Relaxed structures: TiCrIr6

In TiCrIr6, every Ti atom was replaced by Sc, V or Hf. Each began in the structure of TiCrIr6, and the atoms and the lattice relaxed within its symmetry.

TiCrIr6 (P4/mmm), spin-polarized, relaxed in LDA (our DFT code):
{"group": "P4/mmm", "cell": {"a": 5.351, "c": 3.775}, "sites": [["Cr", "1c", 0.5, 0.5, 0], ["Ir", "2f", 0, 0.5, 0], ["Ir", "4k", 0.2555, 0.2555, 0.5], ["Ti", "1a", 0, 0, 0]]}

ScCrIr6 (P4/mmm), relaxed in LDA (our DFT code):
{"group": "P4/mmm", "cell": {"a": 5.406, "c": 3.787}, "sites": [["Cr", "1c", 0.5, 0.5, 0], ["Ir", "2f", 0, 0.5, 0], ["Ir", "4k", 0.2605, 0.2605, 0.5], ["Sc", "1a", 0, 0, 0]]}

ScCrIr6 (P4/mmm), relaxed in r2SCAN (our DFT code):
{"group": "P4/mmm", "cell": {"a": 5.47, "c": 3.825}, "sites": [["Cr", "1c", 0.5, 0.5, 0], ["Ir", "2f", 0, 0.5, 0], ["Ir", "4k", 0.2615, 0.2615, 0.5], ["Sc", "1a", 0, 0, 0]]}

VCrIr6 (P4/mmm), spin-polarized, relaxed in PBEsol (VASP):
{"group": "P4/mmm", "cell": {"a": 5.356, "c": 3.788}, "sites": [["Cr", "1c", 0.5, 0.5, 0], ["Ir", "2f", 0, 0.5, 0], ["Ir", "4k", 0.2507, 0.2507, 0.5], ["V", "1a", 0, 0, 0]]}

VCrIr6 (P4/mmm), spin-polarized, relaxed in LDA (our DFT code):
{"group": "P4/mmm", "cell": {"a": 5.321, "c": 3.762}, "sites": [["Cr", "1c", 0.5, 0.5, 0], ["Ir", "2f", 0, 0.5, 0], ["Ir", "4k", 0.2511, 0.2511, 0.5], ["V", "1a", 0, 0, 0]]}

HfCrIr6 (P4/mmm), spin-polarized, relaxed in LDA (our DFT code) (doubtful):
{"group": "P4/mmm", "cell": {"a": 5.441, "c": 3.794}, "sites": [["Cr", "1c", 0.5, 0.5, 0], ["Hf", "1a", 0, 0, 0], ["Ir", "2f", 0, 0.5, 0], ["Ir", "4k", 0.2615, 0.2615, 0.5]]}

HfCrIr6 (P4/mmm), spin-polarized, relaxed in r2SCAN (our DFT code) (doubtful):
{"group": "P4/mmm", "cell": {"a": 5.502, "c": 3.859}, "sites": [["Cr", "1c", 0.5, 0.5, 0], ["Hf", "1a", 0, 0, 0], ["Ir", "2f", 0, 0.5, 0], ["Ir", "4k", 0.26, 0.26, 0.5]]}

ScCrIr6 (P4/mmm), held on the lattice of TiCrIr6, relaxed in PBEsol (VASP):
{"group": "P4/mmm", "cell": {"a": 5.386, "c": 3.8}, "sites": [["Cr", "1c", 0.5, 0.5, 0], ["Ir", "2f", 0, 0.5, 0], ["Ir", "4k", 0.2596, 0.2596, 0.5], ["Sc", "1a", 0, 0, 0]]}

ScCrIr6 (P4/mmm), held on the lattice of TiCrIr6, relaxed in LDA (our DFT code):
{"group": "P4/mmm", "cell": {"a": 5.351, "c": 3.775}, "sites": [["Cr", "1c", 0.5, 0.5, 0], ["Ir", "2f", 0, 0.5, 0], ["Ir", "4k", 0.2594, 0.2594, 0.5], ["Sc", "1a", 0, 0, 0]]}

ScCrIr6 (P4/mmm), held on the lattice of TiCrIr6, relaxed in r2SCAN (our DFT code):
{"group": "P4/mmm", "cell": {"a": 5.414, "c": 3.832}, "sites": [["Cr", "1c", 0.5, 0.5, 0], ["Ir", "2f", 0, 0.5, 0], ["Ir", "4k", 0.2602, 0.2602, 0.5], ["Sc", "1a", 0, 0, 0]]}
